Relaxed structures: Ni3Sn4

Biaxial strain was applied to Ni3Sn4 in the (001) plane. Positive strain is tensile. The atoms and the rest of the lattice relaxed, so that the only stress is the imposed one.

Ni3Sn4 (C2/m), +0.5% biaxial strain in the (001) plane, relaxed in PBE (VASP):
{"group": "C2/m", "cell": {"a": 12.37, "b": 4.122, "c": 5.249, "beta": 105.14}, "sites": [["Ni", "2a", 0, 0, 0], ["Ni", "4i", 0.2158, 0, 0.3363], ["Sn", "4i", 0.0729, 0.5, 0.3127], ["Sn", "4i", 0.1714, 0, 0.8117]]}

Ni3Sn4 (C2/m), +1% biaxial strain in the (001) plane, relaxed in PBE (VASP):
{"group": "C2/m", "cell": {"a": 12.431, "b": 4.142, "c": 5.229, "beta": 105.22}, "sites": [["Ni", "2a", 0, 0, 0], ["Ni", "4i", 0.2156, 0, 0.3365], ["Sn", "4i", 0.0733, 0.5, 0.3127], ["Sn", "4i", 0.1713, 0, 0.8115]]}

Ni3Sn4 (C2/m), +1.5% biaxial strain in the (001) plane, relaxed in PBE (VASP):
{"group": "C2/m", "cell": {"a": 12.493, "b": 4.163, "c": 5.209, "beta": 105.3}, "sites": [["Ni", "2a", 0, 0, 0], ["Ni", "4i", 0.2154, 0, 0.3368], ["Sn", "4i", 0.0737, 0.5, 0.3127], ["Sn", "4i", 0.1712, 0, 0.8115]]}

Ni3Sn4 (C2/m), +1.5% biaxial strain in the (001) plane, other dimensions held, relaxed in PBE (VASP):
{"group": "C2/m", "cell": {"a": 12.493, "b": 4.163, "c": 5.276, "beta": 105.29}, "sites": [["Ni", "2a", 0, 0, 0], ["Ni", "4i", 0.2158, 0, 0.3367], ["Sn", "4i", 0.0736, 0.5, 0.3127], ["Sn", "4i", 0.1715, 0, 0.8121]]}
